Cu6Hf2ZrAs6 (P-31m)

Cu6Hf2ZrAs6 was modelled from Cu2HfAs2 (P-3m1) by replacing 33.3% of the Hf by Zr in an ordered pattern.

r2SCAN: meta-GGA DFT (VASP), gave the structure
HSE06: hybrid DFT (VASP), at the r2SCAN geometry
PBEsol: plane-wave DFT (GPAW), relaxed for itself
PET-OMAD-S: machine-learned potential, relaxed for itself

Computing times, on virtual CPUs of a shared Intel Xeon server
Method | k-points | One run
r2SCAN (VASP) | 6×6×6 | not given
r2SCAN (GPAW) | 6×6×6 | 28 min on 8 CPUs
PBEsol (GPAW) | 6×6×6 | 3.9 min on 8 CPUs
HSE06 (VASP) | 6×6×6 | not given
PET-OMAD-S | n/a | under 1 s on 1 CPU
One run is the wall time to compute the 15-atom cell from scratch, at fixed geometry with those k-points, plus any analysis of its bands, orbitals and charges, which differs between methods. HSE06 (VASP) takes its exact exchange from every second k-point along each axis.

HSE06 tends to make a metal's bands too wide and its moments too large, so a GGA is often nearer to measurement. The density of states is a broadened average over interpolated bands, and can be 20% or more from the value at the Fermi level itself.

The crystal is trigonal (P-31m). Its primitive cell in POSCAR format:
Cu6Hf2ZrAs6
1.0
0 0 -6.3447
5.8969 3.4046 0
5.8969 -3.4046 0
Cu As Zr Hf
6 6 1 2
Direct
0.6342 0.3311 0.6689
0.6342 0.6689 0
0.6342 0 0.3311
0.3658 0.3311 0
0.3658 0.6689 0.3311
0.3658 0 0.6689
0.2443 0.336 0.664
0.2443 0.664 0
0.2443 0 0.336
0.7557 0.336 0
0.7557 0.664 0.336
0.7557 0 0.664
0 0 0
0 0.3333 0.3333
0 0.6667 0.6667

Formation energy (eV/atom): r2SCAN gives −0.534, PBEsol gives −0.445, PET-OMAD-S gives −0.431
Volume per atom (Å³): r2SCAN gives 16.98, PBEsol gives 16.70, PET-OMAD-S gives 16.61
Bulk modulus (GPa): PET-OMAD-S gives 119
Density of states within 0.4 eV of E_F (states/eV per atom): r2SCAN gives 0.17, HSE06 gives 0.11, PBEsol gives 0.21

It has no band gap in r2SCAN. It has none in HSE06 either.

At 0 K, PET-OMAD-S finds no imaginary vibration at the zone centre.